Relaxed structures: ZrOSe

Films of ZrOSe with (001) faces were cut to different thicknesses. Each has the bulk's composition, and bare surfaces. Indices refer to the conventional cell of the ordered crystal (P213). The in-plane lattice was held at the bulk's, and all atoms relaxed.

ZrOSe (P213), relaxed in PBEsol:
{"group": "P2_13", "cell": {"a": 5.795}, "sites": [["O", "4a", 0.151, 0.849, 0.349], ["Se", "4a", 0.1562, 0.6562, 0.8438], ["Zr", "4a", 0.0785, 0.0785, 0.0785]]}

The (001) surface of ZrOSe (P213), 5.8 Å film, relaxed in PBEsol:
12
Lattice="5.7953 0 0 0 5.7953 0 0 0 17.8855" pbc="T T F"
Se 0.815 4.84 6.793
O 2.381 2.379 6.851
Zr 2.728 0.559 7.313
O 3.885 4.829 8.047
Se 5.037 1.972 8.093
Zr 2.54 3.395 8.543
Zr 5.438 5.298 9.342
Se 2.139 0.926 9.793
O 0.987 3.864 9.838
Zr 5.626 2.339 10.572
O 5.279 0.518 11.034
Se 3.713 3.853 11.093

The (001) surface of ZrOSe (P213), 8.7 Å film, relaxed in PBEsol:
18
Lattice="5.7953 0 0 0 5.7953 0 0 0 20.7832" pbc="T T F"
O 2.046 2.229 6.895
Se 0.779 4.869 6.86
Zr 2.872 0.538 7.173
Se 4.9 1.895 7.952
O 3.776 4.749 8.197
Zr 2.338 3.339 8.487
Zr 5.349 5.388 9.374
Se 2.014 0.859 9.755
O 0.801 3.785 9.825
O 4.995 0.887 10.958
Se 3.781 3.757 11.029
Zr 0.447 2.491 11.409
Zr 3.457 0.441 12.296
O 2.019 1.851 12.586
Se 0.896 4.792 12.831
Zr 2.923 3.436 13.61
Se 5.016 1.971 13.923
O 3.749 5.127 13.888

The (001) surface of ZrOSe (P213), 11.6 Å film, relaxed in PBEsol:
24
Lattice="5.7953 0 0 0 5.7953 0 0 0 23.681" pbc="T T F"
O 2.106 2.316 6.917
Se 0.842 4.947 6.886
Zr 2.923 0.618 7.148
Se 4.941 1.956 8.024
O 3.855 4.838 8.122
Zr 2.455 3.422 8.506
Zr 5.372 5.399 9.403
Se 2.057 0.895 9.781
O 0.894 3.824 9.822
O 4.974 0.905 11.048
Se 3.859 3.818 10.974
Zr 0.494 2.498 11.342
Zr 3.391 0.4 12.339
O 2.076 1.993 12.633
Se 0.962 4.875 12.707
Se 4.954 2.002 13.9
O 3.792 4.869 13.859
Zr 2.474 3.294 14.278
Zr 5.353 5.271 15.175
O 0.958 3.855 15.559
Se 2.043 0.941 15.657
Zr 0.026 2.28 16.533
O 5.004 0.581 16.764
Se 3.739 3.746 16.795
